Relaxed structures: BeO

Biaxial strain was applied to BeO in the (10-10) plane. Positive strain is tensile. The atoms and the rest of the lattice relaxed, so that the only stress is the imposed one.

BeO (P63mc), -2% biaxial strain in the (10-10) plane, relaxed in LDA (our DFT code):
{"group": "Cmc2_1", "cell": {"a": 2.611, "b": 4.663, "c": 4.243}, "sites": [["Be", "4a", 0, 0.3339, 0.0007], ["O", "4a", 0, 0.3359, 0.6213]]}

BeO (P63mc), -2% biaxial strain in the (10-10) plane, relaxed in MS-B86bl (VASP):
{"group": "Cmc2_1", "cell": {"a": 2.662, "b": 4.749, "c": 4.322}, "sites": [["Be", "4a", 0, 0.3336, 0.0007], ["O", "4a", 0, 0.3358, 0.6213]]}

BeO (P63mc), -2% biaxial strain in the (10-10) plane, relaxed in r2SCAN+D3(BJ) (VASP):
{"group": "Cmc2_1", "cell": {"a": 2.631, "b": 4.695, "c": 4.273}, "sites": [["Be", "4a", 0, 0.3337, 0.0007], ["O", "4a", 0, 0.3358, 0.6213]]}

BeO (P63mc), -1% biaxial strain in the (10-10) plane, relaxed in LDA (our DFT code):
{"group": "Cmc2_1", "cell": {"a": 2.638, "b": 4.639, "c": 4.286}, "sites": [["Be", "4a", 0, 0.3336, 0.0002], ["O", "4a", 0, 0.3346, 0.6218]]}

BeO (P63mc), -1% biaxial strain in the (10-10) plane, relaxed in MS-B86bl (VASP):
{"group": "Cmc2_1", "cell": {"a": 2.689, "b": 4.726, "c": 4.366}, "sites": [["Be", "4a", 0, 0.3335, 0.0003], ["O", "4a", 0, 0.3345, 0.6217]]}

BeO (P63mc), -1% biaxial strain in the (10-10) plane, relaxed in r2SCAN+D3(BJ) (VASP):
{"group": "Cmc2_1", "cell": {"a": 2.658, "b": 4.672, "c": 4.316}, "sites": [["Be", "4a", 0, 0.3335, 0.0003], ["O", "4a", 0, 0.3345, 0.6217]]}

BeO (P63mc), +1% biaxial strain in the (10-10) plane, relaxed in LDA (our DFT code):
{"group": "Cmc2_1", "cell": {"a": 2.691, "b": 4.593, "c": 4.372}, "sites": [["Be", "4a", 0, 0.3331, 0.5006], ["O", "4a", 0, 0.3321, 0.8774]]}

BeO (P63mc), +1% biaxial strain in the (10-10) plane, relaxed in MS-B86bl (VASP):
{"group": "Cmc2_1", "cell": {"a": 2.743, "b": 4.683, "c": 4.454}, "sites": [["Be", "4a", 0, 0.3332, 0.5003], ["O", "4a", 0, 0.3322, 0.8777]]}

BeO (P63mc), +1% biaxial strain in the (10-10) plane, relaxed in r2SCAN+D3(BJ) (VASP):
{"group": "Cmc2_1", "cell": {"a": 2.711, "b": 4.629, "c": 4.404}, "sites": [["Be", "4a", 0, 0.3332, 0.5003], ["O", "4a", 0, 0.3322, 0.8777]]}

BeO (P63mc), +2% biaxial strain in the (10-10) plane, relaxed in LDA (our DFT code):
{"group": "Cmc2_1", "cell": {"a": 2.718, "b": 4.571, "c": 4.416}, "sites": [["Be", "4a", 0, 0.333, 0.5008], ["O", "4a", 0, 0.331, 0.8772]]}

BeO (P63mc), +2% biaxial strain in the (10-10) plane, relaxed in MS-B86bl (VASP):
{"group": "Cmc2_1", "cell": {"a": 2.77, "b": 4.663, "c": 4.498}, "sites": [["Be", "4a", 0, 0.3332, 0.5005], ["O", "4a", 0, 0.3311, 0.8775]]}

BeO (P63mc), +2% biaxial strain in the (10-10) plane, relaxed in r2SCAN+D3(BJ) (VASP):
{"group": "Cmc2_1", "cell": {"a": 2.738, "b": 4.609, "c": 4.447}, "sites": [["Be", "4a", 0, 0.3332, 0.5005], ["O", "4a", 0, 0.3311, 0.8775]]}

BeO (P63mc), +2% biaxial strain in the (10-10) plane, other dimensions held, relaxed in LDA (our DFT code):
{"group": "Cmc2_1", "cell": {"a": 2.718, "b": 4.615, "c": 4.416}, "sites": [["Be", "4a", 0, 0.3331, 0.5006], ["O", "4a", 0, 0.3318, 0.8774]]}

BeO (P63mc), +2% biaxial strain in the (10-10) plane, other dimensions held, relaxed in MS-B86bl (VASP):
{"group": "Cmc2_1", "cell": {"a": 2.77, "b": 4.704, "c": 4.498}, "sites": [["Be", "4a", 0, 0.3333, 0.5003], ["O", "4a", 0, 0.3319, 0.8777]]}

BeO (P63mc), +2% biaxial strain in the (10-10) plane, other dimensions held, relaxed in r2SCAN+D3(BJ) (VASP):
{"group": "Cmc2_1", "cell": {"a": 2.738, "b": 4.65, "c": 4.447}, "sites": [["Be", "4a", 0, 0.3333, 0.5003], ["O", "4a", 0, 0.3319, 0.8777]]}
